Relaxed structures from a DFT study of Ti on Zr's site in PbZrO3 (Pbam)

They can include metastable forms and reference structures, such as a clean host or a free molecule. Learned potentials proposed many of the starting structures, and made any amorphous part.

A periodic cell (O48Pb16TiZr15), relaxed in r2SCAN:
80
Lattice="-5.9157 0 8.2202 5.9157 0 8.2202 0 11.8259 0" pbc="T T T"
O -0.172 8.973 1.803
O 0.239 2.951 1.855
Zr -1.416 7.356 2.05
Ti 1.355 4.479 2.066
O 0.052 5.832 2.159
O 0.022 0.039 2.421
O 1.564 4.167 4.01
Pb 1.147 1.546 4.091
O -1.317 1.865 4.104
Pb -1.805 4.44 4.12
Pb 1.791 7.306 4.07
O -1.62 7.712 4.101
O 1.321 9.976 4.106
Pb -1.126 10.364 4.135
O 0.007 0.005 5.783
O -2.966 5.902 5.838
O 2.937 5.916 5.783
O 0.008 5.924 6.002
O -2.937 11.812 5.999
O 2.985 11.81 6.044
Zr 1.423 4.458 6.143
Zr -1.534 1.472 6.165
Zr 4.389 1.472 6.162
Zr -1.421 7.372 6.169
Zr -4.371 10.362 6.172
Zr 1.548 10.364 6.154
O 3.127 3.086 6.338
O 0.198 2.816 6.354
O -2.785 3.08 6.416
O -3.159 8.714 6.38
O 2.776 8.735 6.428
O -0.198 9.015 6.393
O -1.176 1.162 8.221
O 4.755 1.216 8.235
Pb 1.205 1.548 8.203
Pb 4.168 4.377 8.204
O 1.763 4.742 8.2
O 4.14 7.024 8.22
O -1.776 7.059 8.217
Pb -4.164 7.402 8.249
Pb 1.752 7.444 8.216
Pb -1.198 10.283 8.222
Pb 4.729 10.279 8.203
O -4.727 10.673 8.218
O 1.178 10.68 8.22
Pb -4.681 1.645 8.267
Pb -1.834 4.387 8.323
O -4.206 4.667 8.313
O 0.184 2.82 10.043
O 3.152 3.099 10.05
O -3.14 8.728 10.032
O 2.807 8.73 10.028
O -0.167 8.976 10.027
O -2.805 3.083 10.124
Zr -1.535 1.457 10.286
Zr 4.365 1.46 10.277
Zr 1.426 4.447 10.279
Zr -1.424 7.374 10.272
Zr -4.372 10.36 10.274
Zr 1.547 10.351 10.277
O 2.962 0.012 10.415
O -0.027 5.883 10.404
O -2.935 11.802 10.424
O -3.016 5.868 10.551
O 2.963 5.908 10.629
O 0.006 11.809 10.647
Pb -1.885 4.406 12.212
Pb 1.144 1.461 12.34
O -1.306 1.828 12.331
O 1.62 4.087 12.343
O -1.651 7.707 12.315
O 1.339 9.971 12.325
Pb -1.134 10.376 12.35
Pb 1.823 7.384 12.36
O 0.001 11.813 14.001
O 0.016 5.923 14.291
Zr 1.42 4.449 14.398
Zr -1.432 7.36 14.369
O 0.196 2.812 14.628
O -0.202 9.001 14.608

A periodic cell (O48Pb16TiZr15, charge +2), relaxed in r2SCAN:
80
Lattice="-5.9157 0 8.2202 5.9157 0 8.2202 0 11.8259 0" pbc="T T T"
O 0.245 2.934 1.829
O -0.093 8.919 1.757
Ti 1.269 4.514 1.975
Zr -1.462 7.404 2.041
O -0.059 5.781 2.12
O -0.019 0.017 2.375
Pb 1.178 1.507 4.008
O 1.598 4.093 3.989
Pb -1.782 4.425 3.976
O -1.349 1.863 4.094
O -1.569 7.673 4.104
O 1.327 10 4.105
Pb 1.723 7.449 4.168
Pb -1.155 10.325 4.255
O 3.307 5.569 5.53
O 0.073 0.056 5.817
O -2.818 5.823 5.916
O 0.268 6.096 6.015
O -2.843 11.732 5.991
O 3.082 11.759 5.963
Zr -1.527 1.487 6.146
Zr 1.449 4.396 6.136
Zr 4.412 1.539 6.171
Zr -1.363 7.331 6.181
Zr -4.369 10.399 6.164
Zr 1.574 10.391 6.162
O 2.662 8.584 6.314
O -3.19 8.674 6.337
O -0.261 9.099 6.337
O 0.095 2.93 6.371
O 2.968 2.946 6.535
O -2.886 2.992 6.481
Pb 1.273 1.539 8.149
O -1.221 1.184 8.234
O 4.713 1.204 8.219
Pb -4.689 1.647 8.23
Pb -1.791 4.402 8.196
Pb 4.185 4.377 8.21
O 1.695 4.82 8.209
O 4.105 7.034 8.167
O -1.688 7.067 8.246
Pb -4.176 7.426 8.217
Pb 1.728 7.462 8.237
Pb -1.194 10.266 8.195
O -4.704 10.687 8.21
O 1.19 10.661 8.222
O -4.198 4.727 8.329
Pb 4.74 10.287 8.266
O -3.064 8.774 10.049
O 2.898 8.85 10.009
O -0.083 8.888 10.036
O 0.304 2.721 10.054
O -2.692 3.215 10.127
O 3.172 3.164 10.093
Zr -1.488 1.454 10.236
Zr 4.359 1.447 10.265
Zr 1.399 4.452 10.279
Zr -1.464 7.426 10.316
Zr 1.531 10.338 10.305
Zr -4.368 10.383 10.278
O 2.839 0.125 10.423
O -2.994 0.093 10.495
O -3.098 5.898 10.629
O 2.856 5.978 10.573
O -0.068 0.008 10.748
O -0.384 5.537 10.74
Pb -2.054 4.414 11.924
Pb 1.274 1.499 12.204
O -1.375 2.32 12.349
O -1.636 7.768 12.335
O 1.353 9.979 12.337
O 1.671 4.106 12.351
Pb -1.194 10.363 12.446
Pb 1.805 7.426 12.52
O 0.043 0.103 13.95
O 0.23 6.104 14.304
Zr 1.442 4.447 14.376
Zr -1.375 7.354 14.353
O -0.247 9.061 14.586
O 0.096 2.949 14.74

A periodic cell (O48Pb16TiZr15, charge -2), relaxed in r2SCAN:
80
Lattice="-5.9157 0 8.2202 5.9157 0 8.2202 0 11.8259 0" pbc="T T T"
Zr -1.387 7.41 2.032
O -0.246 9.093 1.98
O 0.229 2.851 2.072
Ti 1.335 4.502 2.077
O -0.03 5.781 2.259
O 0.068 0.058 2.413
Pb -1.695 4.46 3.905
Pb 1.151 1.567 3.968
O -1.388 1.747 4.146
O 1.629 4.209 4.063
O -1.633 7.764 4.092
O 1.415 9.988 4.107
Pb 1.752 7.569 4.247
Pb -1.176 10.223 4.157
O -2.888 5.845 5.431
O 0.099 0.073 5.911
O 3.09 5.756 6.015
O 0.038 5.985 6.029
Zr -4.412 4.457 6.133
Zr 1.4 4.479 6.125
O -0.288 9.084 6.125
O -2.881 11.757 6.139
Zr -1.537 1.473 6.192
Zr 4.42 1.471 6.17
Zr -1.537 7.308 6.206
Zr -4.364 10.364 6.199
Zr 1.516 10.412 6.165
O 3.081 11.712 6.153
O 2.657 8.608 6.284
O 0.146 2.87 6.377
O 3.043 2.973 6.409
O -3.185 8.673 6.444
O -2.836 3.072 6.499
Pb 1.187 1.641 8.139
Pb 4.101 4.416 8.077
O -1.169 1.182 8.242
O 4.772 1.224 8.245
O 1.697 4.658 8.222
Pb -4.216 7.138 8.187
O 4.16 7.151 8.233
Pb 1.668 7.492 8.209
Pb -1.228 10.046 8.154
O 1.185 10.343 8.233
Pb 4.719 10.376 8.202
O -4.783 10.654 8.235
Pb -4.665 1.822 8.295
Pb -1.904 4.566 8.328
O -1.098 7.619 8.251
O -4.482 4.391 8.392
O 0.23 2.759 10.108
O 3.159 3.095 10.098
O -3.129 8.707 10.062
O 2.767 8.684 10.11
Zr -1.528 1.431 10.248
O -2.82 3.042 10.196
Zr -4.373 10.354 10.245
Zr 4.377 1.451 10.299
Zr 1.396 4.437 10.28
O -3.019 5.8 10.323
Zr -1.45 7.409 10.294
Zr 1.536 10.355 10.318
O 2.981 11.806 10.303
O -0.047 5.88 10.43
O -0.187 9.022 10.406
O -2.929 11.791 10.441
O 2.972 5.889 10.597
O 0.03 11.819 10.682
Pb -1.891 4.343 12.133
Pb 1.818 7.401 12.221
Pb 1.144 1.514 12.306
O -1.315 1.828 12.339
O 1.515 4.06 12.332
O -1.74 7.565 12.358
O 1.506 10.06 12.372
Pb -1.136 10.327 12.357
O 0.046 0.021 14.018
O 0.182 6.041 14.414
Zr -1.395 7.353 14.408
O -0.286 9.09 14.482
O 0.142 2.883 14.574

A periodic cell (O48Pb16TiZr15, charge -2, atomic moments summing to 1.4 μB), relaxed in r2SCAN:
80
Lattice="-5.9157 0 8.2202 5.9157 0 8.2202 0 11.8259 0" pbc="T T T"
O 0.169 2.821 1.943
Zr -1.378 7.377 2.02
O -0.295 9.126 2.021
Ti 1.372 4.513 2.079
O 0.048 5.898 2.195
O 0.055 0.049 2.431
Pb 1.142 1.587 3.937
Pb -1.763 4.442 4.027
O -1.362 1.82 4.124
O 1.645 4.168 4.111
O -1.643 7.708 4.104
O 1.399 9.981 4.105
Pb -1.176 10.262 4.089
Pb 1.757 7.513 4.281
O 0.137 0.117 5.864
O -2.8 5.762 5.89
O 3.114 5.765 5.927
O 0.154 6.076 5.99
Zr 1.415 4.475 6.136
O -2.881 11.734 6.056
O 3.105 11.669 6.114
Zr -1.532 1.443 6.172
Zr 4.388 1.454 6.157
Zr -1.467 7.359 6.185
O -0.273 9.112 6.179
Zr -4.363 10.348 6.202
Zr 1.508 10.402 6.155
O 2.641 8.6 6.285
O -3.193 8.671 6.41
O 0.095 2.933 6.457
O -2.867 2.963 6.451
O 3.018 2.958 6.466
Pb 4.112 4.391 8.127
O 4.734 1.139 8.221
O -1.197 1.154 8.234
Pb 1.162 1.621 8.157
O -4.322 4.413 8.241
O 1.745 4.788 8.23
O 4.077 7.135 8.23
Pb 1.651 7.44 8.217
O -1.245 7.469 8.231
Pb -1.235 10.05 8.228
O 1.191 10.441 8.229
Pb 4.687 10.384 8.208
O -4.791 10.609 8.231
Pb -4.657 1.826 8.272
Pb -1.921 4.374 8.331
Pb -4.313 7.27 8.294
O 0.134 2.889 10.012
O 3.109 3.061 10.02
O -3.176 8.695 10.028
O -2.829 3.021 10.112
O 2.712 8.66 10.159
Zr -1.525 1.421 10.269
Zr 4.384 1.47 10.267
Zr 1.421 4.456 10.279
Zr -1.452 7.365 10.294
O -0.233 9.077 10.286
Zr -4.385 10.356 10.264
Zr 1.531 10.37 10.292
O -2.85 5.794 10.41
O -2.927 11.776 10.414
O 3.021 11.761 10.376
O 0.069 5.978 10.477
O 3.034 5.865 10.623
O 0.086 0.062 10.655
Pb -1.889 4.41 12.185
Pb 1.827 7.491 12.196
O -1.34 1.802 12.33
O 1.67 4.084 12.326
Pb 1.157 1.443 12.37
O -1.683 7.661 12.358
O 1.415 10.005 12.359
Pb -1.151 10.276 12.387
O 0.074 0.043 14.002
O 0.13 6.014 14.342
Zr 1.443 4.441 14.358
Zr -1.406 7.358 14.412
O -0.31 9.116 14.475
O 0.095 2.872 14.561

A periodic cell (O48Pb16TiZr15, charge -4), relaxed in r2SCAN:
80
Lattice="-5.9157 0 8.2202 5.9157 0 8.2202 0 11.8259 0" pbc="T T T"
O -0.089 8.994 1.62
O 0.276 2.814 1.966
Ti 1.115 4.809 2.031
Zr -1.238 7.258 2.115
O -0.709 5.254 2.201
O 0.02 0.046 2.414
Pb 1.147 1.605 3.902
Pb 1.594 7.332 3.88
Pb -1.803 4.269 4.037
O 1.561 4.456 3.995
O -1.288 1.874 4.115
O -1.648 7.623 4.105
O 1.296 9.973 4.106
Pb -1.228 10.295 4.363
O 0.027 0.033 5.81
O -2.93 0.012 5.884
O 0.089 6.016 6.006
O 3.023 11.8 5.994
Zr 4.39 1.489 6.131
O 3.035 3.005 6.128
Zr 1.407 4.491 6.108
O -2.952 5.92 6.108
O -2.937 8.935 6.13
Zr 1.572 10.38 6.131
Zr -1.542 1.48 6.168
O 3.105 5.765 6.167
Zr -1.45 7.335 6.201
Zr -4.354 10.36 6.245
O -0.163 9.066 6.272
O 0.127 2.897 6.358
O -2.88 3.008 6.399
O 2.933 8.876 6.571
Pb 4.228 4.578 7.967
Pb 1.211 1.651 8.115
O -1.175 1.189 8.206
O 4.66 1.333 8.204
O 1.715 4.526 8.195
O 4.267 7.084 8.245
O -1.452 7.447 8.234
Pb -1.174 10.012 8.213
Pb 4.642 10.178 8.193
O -4.565 10.745 8.224
O 1.218 10.664 8.207
Pb -4.649 1.89 8.295
O -4.34 4.42 8.316
Pb -1.915 4.462 8.437
Pb 1.889 7.422 8.433
Pb -4.556 7.295 8.513
O 0.259 2.738 10.043
O 2.97 8.883 9.997
O -0.053 8.958 10.055
Zr 4.391 1.511 10.229
O -2.658 3.068 10.161
Zr 1.413 4.472 10.249
O -0.217 5.697 10.235
Zr 1.605 10.379 10.248
Zr -1.479 1.391 10.251
O 3.149 3.143 10.298
O -3.007 5.899 10.279
Zr -1.441 7.376 10.321
O -3.066 8.765 10.264
Zr -4.398 10.392 10.277
O 2.922 0.104 10.42
O 2.688 6.144 10.431
O -2.963 0.026 10.493
O 0.023 11.786 10.698
Pb -1.933 4.293 12.097
Pb 1.187 1.49 12.324
O -1.25 1.856 12.294
O 1.525 4.274 12.345
O -0.959 7.591 12.324
O 1.346 9.963 12.305
Pb -1.047 10.309 12.35
Pb 1.764 7.5 12.395
O 0.032 0.01 13.937
Zr -1.538 7.399 14.265
Zr 1.408 4.507 14.384
O -0.004 5.942 14.509
O 0.135 2.866 14.564
O -0.173 9.047 14.636

A periodic cell (O48Pb16TiZr15, charge -4, atomic moments summing to 1.4 μB), relaxed in r2SCAN:
80
Lattice="-5.9157 0 8.2202 5.9157 0 8.2202 0 11.8259 0" pbc="T T T"
O -0.191 8.964 1.803
Zr -1.441 7.353 2.051
O 0.162 2.765 2.249
O 0.085 5.989 2.164
O -0.096 11.739 2.361
Pb 1.578 7.109 3.875
O 1.602 4.199 4.017
Pb 1.166 1.768 4.118
Pb -1.883 4.398 4.096
O -1.509 7.713 4.087
O 1.268 9.985 4.119
Pb -1.15 10.433 4.119
O -1.482 1.683 4.169
O -2.906 5.878 5.776
O 2.951 5.91 5.775
O -0.076 11.742 5.876
O 0.012 5.91 5.992
Zr 4.377 1.486 6.142
O 3.007 2.983 6.135
Zr -1.412 7.375 6.136
Zr 1.531 10.377 6.139
O -2.934 11.764 6.055
O 3.003 11.761 6.082
Zr -1.573 1.461 6.191
O 0.158 2.794 6.199
Zr 1.468 4.45 6.168
O -3.193 8.672 6.233
Zr -4.405 10.399 6.174
O -2.862 3.054 6.516
O 2.809 8.777 6.528
O -0.136 8.95 6.473
O -1.106 1.209 8.217
O 4.646 1.579 8.227
Pb 1.234 1.687 8.228
O 1.467 4.44 8.213
O -3.893 5.147 8.246
O -1.748 7.123 8.202
O 4.252 7.051 8.196
Pb -4.211 7.52 8.23
Pb 1.76 7.519 8.223
Pb 4.709 10.206 8.22
Pb -1.123 10.312 8.227
O -4.65 10.438 8.217
O 1.192 10.705 8.207
Pb -4.684 1.933 8.313
Pb 4.766 4.364 8.285
Pb -1.698 4.534 8.268
O 2.833 8.786 9.886
O -0.072 8.888 9.904
O -2.837 3.064 9.982
Ti -4.527 4.391 10.066
O -3.138 8.713 10.135
O 0.153 2.77 10.214
Zr -1.574 1.43 10.251
Zr 4.352 1.475 10.305
O 2.951 2.944 10.343
Zr 1.44 4.464 10.265
Zr -1.429 7.401 10.298
Zr -4.407 10.371 10.284
Zr 1.525 10.369 10.282
O 2.96 11.782 10.337
O -0.08 5.841 10.384
O -2.982 11.789 10.388
O -0.105 11.695 10.52
O -2.947 5.892 10.624
O 2.919 5.915 10.613
Pb -1.935 4.38 12.186
O -1.445 1.646 12.272
Pb 1.176 1.734 12.281
O -1.497 7.742 12.318
O 1.279 9.997 12.309
O 1.603 4.154 12.391
Pb -1.169 10.436 12.392
Pb 1.675 7.328 12.554
O -0.069 11.744 14.077
O 0.196 2.708 14.217
O 0.202 6.155 14.165
Zr -1.457 7.372 14.351
Zr 1.362 4.445 14.54
O -0.242 9.023 14.596

A periodic cell (O48Pb16TiZr15, charge -3, atomic moments summing to 0.9 μB), relaxed in r2SCAN:
80
Lattice="-5.9157 0 8.2202 5.9157 0 8.2202 0 11.8259 0" pbc="T T T"
O 0.128 2.809 1.993
Zr -1.357 7.372 2.027
O -0.268 9.114 1.987
Ti 1.426 4.44 2.079
O -0.078 5.839 2.326
O 0.048 0.038 2.392
Pb 1.147 1.548 3.901
Pb -1.552 4.534 3.885
O -1.378 1.753 4.129
O 1.616 4.195 4.089
O -1.654 7.762 4.099
O 1.421 9.995 4.085
Pb -1.19 10.177 4.125
Pb 1.766 7.463 4.305
O -2.892 5.822 5.454
O 0.108 0.096 5.918
O 3.047 5.829 5.904
O 0.03 5.975 5.994
Zr 1.413 4.462 6.147
O -0.282 9.091 6.096
Zr 1.504 10.401 6.138
O 3.067 11.716 6.116
O -2.902 11.774 6.121
Zr -1.543 1.474 6.167
Zr 4.403 1.454 6.156
Zr -1.548 7.312 6.23
Zr -4.367 10.363 6.204
O 2.665 8.62 6.278
O 0.127 2.895 6.415
O 3.059 3.003 6.422
O -2.848 3.063 6.443
O -3.164 8.697 6.452
Pb 1.148 1.587 8.143
Pb 4.135 4.361 8.148
O -1.203 1.172 8.232
O 4.733 1.182 8.224
O 1.735 4.737 8.21
Pb -4.203 7.131 8.246
O 4.166 7.137 8.224
Pb 1.663 7.474 8.221
O -0.987 7.665 8.24
Pb -1.228 10.053 8.163
O 1.192 10.37 8.221
Pb 4.7 10.368 8.227
O -4.809 10.652 8.228
Pb -4.685 1.83 8.277
O -4.399 4.397 8.326
Pb -1.928 4.576 8.296
O 0.187 2.796 10.032
O 3.123 3.085 10.041
O -3.098 8.741 9.951
O 2.738 8.681 10.122
Zr -1.534 1.436 10.245
O -2.841 3.019 10.231
Zr -4.374 10.338 10.241
Zr 4.371 1.446 10.287
Zr 1.403 4.427 10.271
Zr -1.444 7.404 10.276
Zr 1.526 10.345 10.308
O 2.959 11.8 10.313
O -2.917 5.862 10.382
O 0.015 5.934 10.399
O -0.212 9.086 10.399
O -2.949 11.798 10.441
O 2.971 5.883 10.614
O 0.038 0.03 10.662
Pb -1.869 4.367 12.144
Pb 1.832 7.383 12.195
Pb 1.141 1.457 12.308
O -1.303 1.836 12.334
O 1.407 4.05 12.306
O -1.692 7.64 12.342
O 1.476 10.08 12.377
Pb -1.145 10.281 12.353
O 0.056 0.047 14.016
Zr 1.481 4.435 14.296
O 0.162 6.024 14.375
Zr -1.384 7.356 14.408
O -0.291 9.103 14.481
O 0.115 2.885 14.604

A periodic cell (O48Pb16TiZr15, charge -1, atomic moments summing to 0.9 μB), relaxed in r2SCAN:
80
Lattice="-5.9157 0 8.2202 5.9157 0 8.2202 0 11.8259 0" pbc="T T T"
O -0.18 9.003 1.794
O 0.23 2.866 1.855
Ti 1.422 4.412 2.04
Zr -1.39 7.351 2.054
O 0.036 5.944 2.175
O 0.007 0.015 2.425
Pb 1.726 7.237 4.02
Pb 1.147 1.581 4.061
O -1.31 1.855 4.107
O 1.568 4.149 4.118
Pb -1.764 4.457 4.068
O -1.617 7.732 4.113
O 1.309 9.973 4.108
Pb -1.131 10.365 4.137
O -2.944 5.895 5.784
O 2.936 5.924 5.791
O 0.001 11.823 5.785
O 0 5.926 6.042
O -2.934 11.802 6.005
O 2.984 11.81 6.038
Zr 1.543 10.36 6.147
Zr -1.53 1.468 6.164
Zr 4.387 1.475 6.169
Zr 1.419 4.447 6.165
Zr -1.429 7.379 6.179
Zr -4.37 10.351 6.183
O 0.193 2.805 6.395
O -2.788 3.062 6.411
O 3.134 3.078 6.392
O -3.171 8.703 6.358
O -0.203 9.019 6.41
O 2.786 8.759 6.455
O -1.175 1.139 8.222
O 4.754 1.185 8.23
Pb 1.211 1.541 8.208
Pb 4.191 4.392 8.235
O -4.16 4.763 8.204
O 1.793 4.76 8.231
O -1.803 7.048 8.222
O 4.138 7.031 8.209
Pb 1.765 7.449 8.221
Pb -1.199 10.294 8.222
Pb 4.712 10.272 8.209
O -4.727 10.683 8.219
O 1.166 10.697 8.219
Pb -4.687 1.615 8.256
Pb -1.825 4.388 8.277
Pb -4.21 7.336 8.287
O 0.201 2.801 10.046
O 3.17 3.106 10.048
O -3.152 8.717 10.049
O 2.782 8.749 10.021
O -0.177 8.987 10.018
O -2.779 3.077 10.101
Zr -1.531 1.451 10.279
Zr 4.38 1.462 10.276
Zr 1.415 4.45 10.28
Zr -1.425 7.383 10.277
Zr -4.378 10.35 10.278
Zr 1.542 10.355 10.276
O 2.948 0.022 10.412
O -0.027 5.889 10.407
O -2.948 11.812 10.419
O -3.007 5.88 10.577
O 2.963 5.911 10.639
O -0.004 11.81 10.66
Pb -1.902 4.392 12.226
Pb 1.156 1.48 12.343
O -1.312 1.819 12.335
O 1.64 4.069 12.32
O -1.642 7.713 12.311
O 1.327 9.987 12.326
Pb 1.83 7.412 12.359
Pb -1.142 10.362 12.364
O 0.004 11.817 13.999
O 0.02 5.941 14.249
Zr 1.426 4.454 14.371
Zr -1.443 7.367 14.355
O 0.197 2.814 14.618
O -0.215 9.02 14.599

A periodic cell (O48Pb16TiZr15, charge +1, atomic moments summing to 0.9 μB), relaxed in r2SCAN:
80
Lattice="-5.9157 0 8.2202 5.9157 0 8.2202 0 11.8259 0" pbc="T T T"
O -0.107 8.935 1.768
O 0.27 2.931 1.857
Ti 1.311 4.521 2.022
O -0.026 5.794 2.147
Zr -1.445 7.405 2.051
O -0.012 0.025 2.397
Pb 1.161 1.537 3.986
O 1.569 4.146 4.005
Pb -1.785 4.433 3.967
O -1.33 1.871 4.096
O -1.595 7.697 4.109
O 1.329 9.994 4.111
Pb 1.767 7.405 4.186
Pb -1.149 10.346 4.252
O 3.107 5.767 5.714
O 0.075 0.064 5.801
O -2.866 5.84 5.883
O 0.188 6.069 6.026
O -2.824 11.721 6.002
O 3.088 11.737 6.012
Zr -1.528 1.495 6.149
Zr 1.428 4.422 6.126
Zr 4.408 1.508 6.167
Zr -1.397 7.347 6.178
Zr -4.363 10.4 6.175
Zr 1.561 10.393 6.162
O 2.681 8.63 6.337
O -3.212 8.667 6.334
O -0.268 9.094 6.343
O 0.106 2.905 6.399
O 3.019 2.989 6.44
O -2.883 2.997 6.479
O -1.186 1.159 8.219
O 4.734 1.204 8.233
Pb 1.231 1.558 8.154
Pb -4.687 1.665 8.242
Pb -1.816 4.399 8.246
Pb 4.171 4.378 8.188
O 1.74 4.784 8.199
O 4.134 7.05 8.196
O -1.747 7.075 8.228
Pb 1.745 7.455 8.239
Pb -1.2 10.284 8.22
Pb 4.739 10.296 8.247
O -4.709 10.68 8.214
O 1.186 10.67 8.217
O -4.204 4.715 8.328
Pb -4.174 7.434 8.253
O -3.084 8.78 10.033
O 2.88 8.82 10.003
O -0.093 8.916 10.01
O 0.271 2.759 10.065
O -2.724 3.158 10.136
O 3.2 3.16 10.09
Zr -1.516 1.44 10.247
Zr 4.357 1.445 10.267
Zr 1.41 4.475 10.262
Zr -1.441 7.424 10.292
Zr 1.535 10.342 10.293
Zr -4.377 10.366 10.284
O 2.864 0.102 10.417
O -3.003 0.071 10.458
O -0.203 5.734 10.494
O -3.059 5.889 10.585
O 2.91 5.957 10.592
O -0.047 11.803 10.688
Pb -1.969 4.417 12.029
Pb 1.196 1.501 12.213
O -1.309 1.986 12.33
O 1.634 4.11 12.339
O -1.633 7.729 12.328
O 1.349 9.979 12.334
Pb -1.166 10.366 12.444
Pb 1.801 7.42 12.495
O 0.056 0.066 13.983
O 0.167 6.059 14.286
Zr 1.439 4.445 14.377
Zr -1.395 7.363 14.374
O -0.251 9.072 14.577
O 0.105 2.924 14.706

A periodic cell (O48Pb16TiZr15, charge -4), relaxed in r2SCAN:
80
Lattice="-5.9157 0 8.2202 5.9157 0 8.2202 0 11.8259 0" pbc="T T T"
Zr -1.393 7.401 2.035
O -0.208 9.068 1.964
O 0.202 2.837 2.077
Ti 1.306 4.484 2.098
O 0.096 0.044 2.332
O -0.091 5.764 2.346
Pb 1.162 1.534 3.944
Pb -1.704 4.473 3.906
O -1.293 1.666 4.11
O 1.574 4.121 4.12
O -1.559 7.776 4.091
O 1.516 10.007 4.064
Pb -1.156 10.207 4.135
Pb 1.805 7.451 4.204
O -2.879 5.883 5.444
O 0.166 0.07 5.909
O 3.067 5.761 5.952
O -0.248 9.121 6.039
O -2.772 11.608 6.042
O -3.126 2.656 6.067
O 0.02 5.964 6.059
Zr 1.552 10.374 6.126
Zr -1.529 1.416 6.167
Zr 4.419 1.46 6.156
Zr -4.274 4.479 6.25
Zr 1.376 4.452 6.161
Zr -1.503 7.379 6.167
Zr -4.356 10.358 6.173
O 3.118 11.69 6.206
O 2.713 8.599 6.279
O 0.104 2.864 6.403
O 3.019 2.957 6.449
O -3.16 8.673 6.502
Pb 4.133 4.395 8.093
Pb 4.737 10.383 8.146
O -1.244 1.224 8.21
Pb 1.134 1.62 8.161
O 1.724 4.687 8.24
O 4.238 7.11 8.213
Pb -4.214 7.24 8.24
Pb 1.671 7.512 8.205
O -0.888 7.745 8.175
O 1.243 10.279 8.204
O -4.754 10.638 8.204
O 4.767 1.255 8.251
Pb -4.692 1.797 8.294
Pb -1.909 4.78 8.278
Pb -1.197 10.07 8.252
O -4.641 4.465 8.436
O -3.06 8.71 9.933
O 0.166 2.822 10.059
O 3.129 3.077 10.121
Zr -1.468 7.235 10.142
O 2.77 8.675 10.127
O -2.868 3.085 10.206
Zr -4.354 10.342 10.222
Zr 4.37 1.438 10.293
Zr -1.519 1.458 10.253
Zr 1.367 4.448 10.292
Zr 1.522 10.377 10.295
O 3.015 11.765 10.265
O -0.208 9.02 10.369
O -2.933 11.805 10.381
O -0.005 11.802 10.48
O -3.204 5.873 10.579
O 3.006 5.877 10.621
O 0.208 6.104 10.647
Pb -1.937 4.309 12.145
Pb 1.706 7.33 12.175
Pb -1.121 10.182 12.219
O -1.382 1.802 12.337
O 1.514 4.094 12.333
O -1.72 7.576 12.299
O 1.42 10.112 12.348
Pb 1.273 1.695 12.571
O 0.117 0.088 14.143
O 0.213 6.021 14.354
Zr -1.365 7.318 14.369
O -0.273 9.076 14.44
O 0.109 2.916 14.562

A periodic cell (O48Pb16TiZr15, charge +2), relaxed in HSE06:
80
Lattice="-5.9157 0 8.2202 5.9157 0 8.2202 0 11.8259 0" pbc="T T T"
O 0.237 2.96 1.84
O -0.117 8.924 1.778
Ti 1.244 4.528 1.978
Zr -1.463 7.399 2.042
O -0.049 5.79 2.109
O -0.008 0.026 2.347
Pb 1.139 1.525 3.998
O 1.597 4.087 3.985
Pb -1.83 4.403 3.981
O -1.345 1.834 4.092
O -1.578 7.643 4.105
O 1.327 10.022 4.106
Pb 1.768 7.476 4.152
Pb -1.11 10.315 4.26
O 3.322 5.548 5.504
O 0.058 0.036 5.846
O -2.836 5.846 5.949
O 0.257 6.075 6.02
O -2.866 11.761 6.006
O 3.071 11.779 5.975
Zr -1.534 1.487 6.149
Zr 1.446 4.391 6.121
Zr 4.404 1.545 6.175
Zr -1.343 7.312 6.178
Zr -4.358 10.413 6.159
Zr 1.592 10.404 6.161
O 0.118 2.914 6.346
O 2.673 8.602 6.304
O -3.176 8.701 6.315
O -0.247 9.077 6.319
O 2.97 2.942 6.55
O -2.863 3.013 6.455
O -1.218 1.227 8.232
O 4.71 1.252 8.223
Pb 1.242 1.569 8.151
Pb -4.733 1.685 8.236
Pb -1.832 4.391 8.208
Pb 4.127 4.356 8.24
O 1.695 4.787 8.206
O -1.687 7.121 8.246
O 4.102 7.066 8.161
Pb -4.131 7.458 8.197
Pb 1.765 7.484 8.226
Pb -1.15 10.228 8.177
O -4.699 10.628 8.209
O 1.199 10.611 8.224
O -4.207 4.691 8.338
Pb 4.779 10.256 8.261
O 2.876 8.831 10.035
O 0.308 2.729 10.068
O 3.16 3.14 10.117
O -2.671 3.203 10.131
O -3.091 8.756 10.08
O -0.102 8.894 10.063
Zr -1.492 1.449 10.227
Zr 4.343 1.428 10.268
Zr 1.381 4.461 10.284
Zr -1.465 7.422 10.323
Zr 1.538 10.333 10.305
Zr -4.356 10.394 10.277
O 2.847 0.102 10.417
O -2.98 0.077 10.474
O 2.865 5.961 10.55
O -3.091 5.891 10.626
O -0.06 0.024 10.745
O -0.397 5.531 10.737
Pb -2.081 4.409 11.909
Pb 1.249 1.492 12.206
O -1.643 7.763 12.339
O 1.353 10.001 12.338
O -1.392 2.338 12.353
O 1.67 4.133 12.351
Pb -1.155 10.361 12.447
Pb 1.853 7.448 12.525
O 0.031 0.101 13.955
O 0.227 6.101 14.316
Zr -1.36 7.346 14.345
Zr 1.434 4.456 14.382
O -0.235 9.042 14.569
O 0.112 2.941 14.728
